Relaxed structures: Ba3AuGa

One point defect at a time was put into Ba3AuGa: Ga vacancy; Ba vacancy (4-fold site). The perfect cell has 30 atoms. Its lattice was held, and the atoms relaxed.

Ba3AuGa (Fmmm), relaxed in r2SCAN (our DFT code):
{"group": "Fmmm", "cell": {"a": 7.577, "b": 10.162, "c": 18.833}, "sites": [["Au", "8f", 0.25, 0.25, 0.25], ["Ba", "8i", 0, 0, 0.2049], ["Ba", "16m", 0, 0.1975, 0.4067], ["Ga", "8g", 0.1687, 0, 0]]}

Ba3AuGa (Fmmm), relaxed in PBEsol (our DFT code):
{"group": "Fmmm", "cell": {"a": 7.341, "b": 10.167, "c": 18.202}, "sites": [["Au", "8f", 0.25, 0.25, 0.25], ["Ba", "8i", 0, 0, 0.1982], ["Ba", "16m", 0, 0.1934, 0.4049], ["Ga", "8g", 0.1741, 0, 0]]}

Ba3AuGa (Fmmm), relaxed in r2SCAN+SOC (our DFT code):
{"group": "Fmmm", "cell": {"a": 7.564, "b": 10.216, "c": 18.643}, "sites": [["Au", "8f", 0.25, 0.25, 0.25], ["Ba", "8i", 0, 0, 0.203], ["Ba", "16m", 0, 0.1963, 0.4055], ["Ga", "8g", 0.1687, 0, 0]]}

Ba3AuGa (Fmmm), relaxed in rev-vdW-DF2 (CP2K):
{"group": "Fmmm", "cell": {"a": 7.505, "b": 10.49, "c": 18.542}, "sites": [["Au", "8f", 0.25, 0.25, 0.25], ["Ba", "8i", 0, 0, 0.1961], ["Ba", "16m", 0, 0.1893, 0.4028], ["Ga", "8g", 0.1746, 0, 0]]}

A neutral Ga vacancy in Ba3AuGa (Fmmm), 30-atom cell, relaxed in r2SCAN (our DFT code):
{"group": "Fmm2", "cell": {"a": 10.162, "b": 18.833, "c": 22.73}, "sites": [["Au", "8b", 0.25, 0.25, 0.0814], ["Au", "8b", 0.25, 0.25, 0.2513], ["Au", "8b", 0.25, 0.25, 0.4154], ["Ba", "8c", 0, 0.2012, 0.3329], ["Ba", "8c", 0, 0.2047, 0.9979], ["Ba", "8c", 0, 0.2111, 0.6646], ["Ba", "16e", 0.1925, 0.0939, 0.4986], ["Ba", "16e", 0.1945, 0.0933, 0.8342], ["Ba", "16e", 0.208, 0.0953, 0.1709], ["Ga", "4a", 0, 0, 0.2746], ["Ga", "4a", 0, 0, 0.3871], ["Ga", "4a", 0, 0, 0.6097], ["Ga", "4a", 0, 0, 0.7244], ["Ga", "4a", 0, 0, 0.9444]]}

A neutral Ga vacancy in Ba3AuGa (Fmmm), 30-atom cell, relaxed in PBEsol (our DFT code):
{"group": "Fmm2", "cell": {"a": 10.167, "b": 18.202, "c": 22.024}, "sites": [["Au", "8b", 0.25, 0.25, 0.0835], ["Au", "8b", 0.25, 0.25, 0.2482], ["Au", "8b", 0.25, 0.25, 0.4194], ["Ba", "8c", 0, 0.1959, 0.0013], ["Ba", "8c", 0, 0.1965, 0.6667], ["Ba", "8c", 0, 0.204, 0.3352], ["Ba", "16e", 0.186, 0.0956, 0.5017], ["Ba", "16e", 0.1917, 0.0949, 0.1656], ["Ba", "16e", 0.2026, 0.097, 0.8303], ["Ga", "4a", 0, 0, 0.0541], ["Ga", "4a", 0, 0, 0.274], ["Ga", "4a", 0, 0, 0.3916], ["Ga", "4a", 0, 0, 0.6117], ["Ga", "4a", 0, 0, 0.728]]}

A neutral Ga vacancy in Ba3AuGa (Fmmm), 30-atom cell, relaxed in r2SCAN+SOC (our DFT code):
{"group": "Fmm2", "cell": {"a": 10.216, "b": 18.643, "c": 22.691}, "sites": [["Au", "8b", 0.25, 0.25, 0.0841], ["Au", "8b", 0.25, 0.25, 0.2487], ["Au", "8b", 0.25, 0.25, 0.4188], ["Ba", "8c", 0, 0.2005, 0.6672], ["Ba", "8c", 0, 0.2021, 0.0019], ["Ba", "8c", 0, 0.2091, 0.3354], ["Ba", "16e", 0.191, 0.0952, 0.5016], ["Ba", "16e", 0.1942, 0.0945, 0.1657], ["Ba", "16e", 0.2069, 0.0964, 0.8293], ["Ga", "4a", 0, 0, 0.0545], ["Ga", "4a", 0, 0, 0.2755], ["Ga", "4a", 0, 0, 0.3902], ["Ga", "4a", 0, 0, 0.6133], ["Ga", "4a", 0, 0, 0.7259]]}

A neutral Ga vacancy in Ba3AuGa (Fmmm), 30-atom cell, relaxed in rev-vdW-DF2 (CP2K):
{"group": "Fmm2", "cell": {"a": 10.49, "b": 18.542, "c": 22.515}, "sites": [["Au", "8b", 0.25, 0.25, 0.0838], ["Au", "8b", 0.25, 0.25, 0.2488], ["Au", "8b", 0.25, 0.25, 0.4184], ["Ba", "8c", 0, 0.1948, 0.0011], ["Ba", "8c", 0, 0.1951, 0.6669], ["Ba", "8c", 0, 0.2001, 0.3346], ["Ba", "16e", 0.1832, 0.098, 0.5016], ["Ba", "16e", 0.1887, 0.0972, 0.1659], ["Ba", "16e", 0.1959, 0.0989, 0.831], ["Ga", "4a", 0, 0, 0.0532], ["Ga", "4a", 0, 0, 0.2734], ["Ga", "4a", 0, 0, 0.3912], ["Ga", "4a", 0, 0, 0.6111], ["Ga", "4a", 0, 0, 0.7281]]}

A neutral Ba vacancy (4-fold site) in Ba3AuGa (Fmmm), 30-atom cell, relaxed in r2SCAN (our DFT code):
{"group": "Fmm2", "cell": {"a": 10.162, "b": 22.73, "c": 18.833}, "sites": [["Au", "8b", 0.25, 0.25, 0.0815], ["Au", "16e", 0.2429, 0.0853, 0.0882], ["Ba", "4a", 0, 0, 0.1306], ["Ba", "8c", 0, 0.1599, 0.6259], ["Ba", "8c", 0, 0.1683, 0.0332], ["Ba", "8d", 0.1892, 0, 0.7441], ["Ba", "8d", 0.2369, 0, 0.4453], ["Ba", "16e", 0.1947, 0.1683, 0.2374], ["Ba", "16e", 0.1963, 0.1671, 0.4241], ["Ga", "8c", 0, 0.0574, 0.323], ["Ga", "8c", 0, 0.1143, 0.8317], ["Ga", "8c", 0, 0.226, 0.8348]]}

A neutral Ba vacancy (4-fold site) in Ba3AuGa (Fmmm), 30-atom cell, relaxed in PBEsol (our DFT code):
{"group": "Fmm2", "cell": {"a": 10.167, "b": 22.024, "c": 18.202}, "sites": [["Au", "8b", 0.25, 0.25, 0.4155], ["Au", "16e", 0.2427, 0.0876, 0.4201], ["Ba", "4a", 0, 0, 0.4638], ["Ba", "8c", 0, 0.1606, 0.9663], ["Ba", "8c", 0, 0.1687, 0.3613], ["Ba", "8d", 0.188, 0, 0.0724], ["Ba", "8d", 0.2475, 0, 0.7754], ["Ba", "16e", 0.1908, 0.1684, 0.5704], ["Ba", "16e", 0.1918, 0.1668, 0.7601], ["Ga", "8c", 0, 0.0588, 0.6563], ["Ga", "8c", 0, 0.1097, 0.1696], ["Ga", "8c", 0, 0.2258, 0.1678]]}

A neutral Ba vacancy (4-fold site) in Ba3AuGa (Fmmm), 30-atom cell, relaxed in r2SCAN+SOC (our DFT code):
{"group": "Fmm2", "cell": {"a": 10.216, "b": 22.691, "c": 18.643}, "sites": [["Au", "8b", 0.25, 0.25, 0.4185], ["Au", "16e", 0.2414, 0.087, 0.9118], ["Ba", "4a", 0, 0, 0.8703], ["Ba", "8c", 0, 0.1598, 0.372], ["Ba", "8c", 0, 0.1689, 0.969], ["Ba", "8d", 0.1889, 0, 0.2577], ["Ba", "8d", 0.2346, 0, 0.553], ["Ba", "16e", 0.1932, 0.1685, 0.7635], ["Ba", "16e", 0.195, 0.1669, 0.5745], ["Ga", "8c", 0, 0.0572, 0.6766], ["Ga", "8c", 0, 0.1143, 0.1692], ["Ga", "8c", 0, 0.226, 0.165]]}

A neutral Ba vacancy (4-fold site) in Ba3AuGa (Fmmm), 30-atom cell, relaxed in rev-vdW-DF2 (CP2K):
{"group": "Fmm2", "cell": {"a": 10.49, "b": 22.515, "c": 18.542}, "sites": [["Au", "8b", 0.25, 0.25, 0.4155], ["Au", "16e", 0.2422, 0.0883, 0.4198], ["Ba", "4a", 0, 0, 0.4648], ["Ba", "8c", 0, 0.1615, 0.9681], ["Ba", "8c", 0, 0.1685, 0.3598], ["Ba", "8d", 0.1855, 0, 0.0701], ["Ba", "8d", 0.2462, 0, 0.7764], ["Ba", "16e", 0.1872, 0.1685, 0.5688], ["Ba", "16e", 0.1887, 0.1675, 0.7619], ["Ga", "8c", 0, 0.059, 0.6561], ["Ga", "8c", 0, 0.1092, 0.1692], ["Ga", "8c", 0, 0.226, 0.1691]]}
